Relaxed structures: Pt6Ag5

Films of Pt6Ag5 with (100) faces were cut to different thicknesses. Each has the bulk's composition, and bare surfaces. Indices refer to the conventional cell of the ordered crystal (C2/m). On the cubic axes of the simpler crystal in which Ag and Pt aren't told apart, (100) is of the type {221}. The in-plane lattice was held at the bulk's, and all atoms relaxed.

Pt6Ag5 (C2/m), relaxed in r2SCAN:
{"group": "C2/m", "cell": {"a": 14.914, "b": 2.797, "c": 8.48, "beta": 94.0}, "sites": [["Ag", "2a", 0, 0, 0], ["Ag", "4i", 0.0854, 0, 0.4481], ["Ag", "4i", 0.1349, 0.5, 0.1799], ["Pt", "4i", 0.0535, 0.5, 0.7354], ["Pt", "4i", 0.1876, 0, 0.9008], ["Pt", "4i", 0.2268, 0.5, 0.6262]]}

Pt6Ag5 (C2/m), relaxed in PBEsol:
{"group": "C2/m", "cell": {"a": 14.744, "b": 2.776, "c": 8.417, "beta": 93.89}, "sites": [["Ag", "2a", 0, 0, 0], ["Ag", "4i", 0.0863, 0, 0.449], ["Ag", "4i", 0.1351, 0.5, 0.1802], ["Pt", "4i", 0.0524, 0.5, 0.7341], ["Pt", "4i", 0.1867, 0, 0.9018], ["Pt", "4i", 0.2268, 0.5, 0.6278]]}

The (100) surface of Pt6Ag5 (C2/m), 7.4 Å film, relaxed in r2SCAN:
11
Lattice="2.7971 0 0 0 8.4797 0 0 0 19.6745" pbc="T T F"
Pt 0 2.684 6.661
Pt 1.399 0.515 7.233
Ag 0 6.633 7.645
Ag 1.399 4.295 8.416
Pt 0 1.861 9.263
Ag 1.399 7.988 9.837
Pt 0 5.635 10.411
Ag 1.399 3.201 11.259
Ag 0 0.863 12.029
Pt 1.399 6.981 12.441
Pt 0 4.812 13.014

The (100) surface of Pt6Ag5 (C2/m), 7.4 Å film, relaxed in PBEsol:
11
Lattice="2.7765 0 0 0 8.4168 0 0 0 19.6745" pbc="T T F"
Pt 0 2.675 6.676
Pt 1.388 0.515 7.257
Ag 0 6.585 7.682
Ag 1.388 4.259 8.431
Pt 0 1.848 9.264
Ag 1.388 7.929 9.837
Pt 0 5.592 10.41
Ag 1.388 3.182 11.244
Ag 0 0.855 11.992
Pt 1.388 6.926 12.417
Pt 0 4.765 12.999

The (100) surface of Pt6Ag5 (C2/m), 14.7 Å film, relaxed in r2SCAN:
22
Lattice="2.7971 0 0 0 8.4797 0 0 0 27.0278" pbc="T T F"
Pt 0 2.853 6.667
Pt 1.399 0.616 7.095
Ag 0 6.717 7.485
Ag 1.399 4.465 8.461
Pt 0 1.866 9.131
Ag 1.399 7.958 9.723
Pt 0 5.725 10.583
Ag 1.399 3.286 11.086
Ag 0 0.885 11.781
Pt 1.399 6.96 12.59
Pt 0 4.607 13.188
Pt 1.399 2.397 13.839
Pt 0 0.044 14.438
Ag 1.399 6.119 15.246
Ag 0 3.719 15.942
Pt 1.399 1.28 16.445
Ag 0 7.526 17.305
Pt 1.399 5.138 17.896
Ag 0 2.539 18.567
Ag 1.399 0.287 19.542
Pt 0 6.388 19.933
Pt 1.399 4.151 20.361

The (100) surface of Pt6Ag5 (C2/m), 14.7 Å film, relaxed in PBEsol:
22
Lattice="2.7765 0 0 0 8.4168 0 0 0 27.0278" pbc="T T F"
Pt 0 2.761 6.701
Pt 1.388 0.55 7.194
Ag 0 6.622 7.657
Ag 1.388 4.35 8.495
Pt 0 1.842 9.186
Ag 1.388 7.905 9.813
Pt 0 5.654 10.578
Ag 1.388 3.253 11.124
Ag 0 0.889 11.827
Pt 1.388 6.915 12.576
Pt 0 4.583 13.178
Pt 1.388 2.369 13.85
Pt 0 0.038 14.452
Ag 1.388 6.063 15.201
Ag 0 3.699 15.904
Pt 1.388 1.299 16.45
Ag 0 7.464 17.215
Pt 1.388 5.111 17.842
Ag 0 2.603 18.533
Ag 1.388 0.33 19.371
Pt 0 6.402 19.833
Pt 1.388 4.191 20.327

The (100) surface of Pt6Ag5 (C2/m), 22.1 Å film, relaxed in r2SCAN:
33
Lattice="2.7971 0 0 0 8.4797 0 0 0 34.381" pbc="T T F"
Pt 0 2.838 6.613
Pt 1.399 0.609 7.064
Ag 0 6.717 7.48
Ag 1.399 4.451 8.409
Pt 0 1.879 9.092
Ag 1.399 7.977 9.7
Pt 0 5.728 10.524
Ag 1.399 3.299 11.046
Ag 0 0.91 11.75
Pt 1.399 6.974 12.532
Pt 0 4.622 13.141
Pt 1.399 2.423 13.816
Pt 0 0.053 14.391
Ag 1.399 6.118 15.186
Ag 0 3.789 15.922
Pt 1.399 1.312 16.388
Ag 0 7.496 17.191
Pt 1.399 5.201 17.993
Ag 0 2.724 18.459
Ag 1.399 0.394 19.195
Pt 0 6.46 19.99
Pt 1.399 4.089 20.565
Pt 0 1.89 21.24
Pt 1.399 8.018 21.849
Ag 0 5.602 22.631
Ag 1.399 3.214 23.335
Pt 0 0.784 23.857
Ag 1.399 7.015 24.681
Pt 0 4.633 25.289
Ag 1.399 2.061 25.972
Ag 0 8.275 26.901
Pt 1.399 5.903 27.317
Pt 0 3.675 27.768

The (100) surface of Pt6Ag5 (C2/m), 22.1 Å film, relaxed in PBEsol:
33
Lattice="2.7765 0 0 0 8.4168 0 0 0 34.381" pbc="T T F"
Pt 0 2.763 6.694
Pt 1.388 0.557 7.199
Ag 0 6.631 7.667
Ag 1.388 4.353 8.486
Pt 0 1.854 9.188
Ag 1.388 7.918 9.819
Pt 0 5.657 10.567
Ag 1.388 3.266 11.125
Ag 0 0.907 11.83
Pt 1.388 6.92 12.564
Pt 0 4.596 13.18
Pt 1.388 2.39 13.858
Pt 0 0.036 14.435
Ag 1.388 6.067 15.203
Ag 0 3.753 15.925
Pt 1.388 1.31 16.413
Ag 0 7.44 17.191
Pt 1.388 5.154 17.968
Ag 0 2.711 18.456
Ag 1.388 0.397 19.178
Pt 0 6.428 19.946
Pt 1.388 4.074 20.523
Pt 0 1.868 21.201
Pt 1.388 7.961 21.817
Ag 0 5.557 22.551
Ag 1.388 3.198 23.256
Pt 0 0.807 23.814
Ag 1.388 6.963 24.562
Pt 0 4.61 25.193
Ag 1.388 2.111 25.895
Ag 0 8.249 26.714
Pt 1.388 5.907 27.182
Pt 0 3.701 27.687
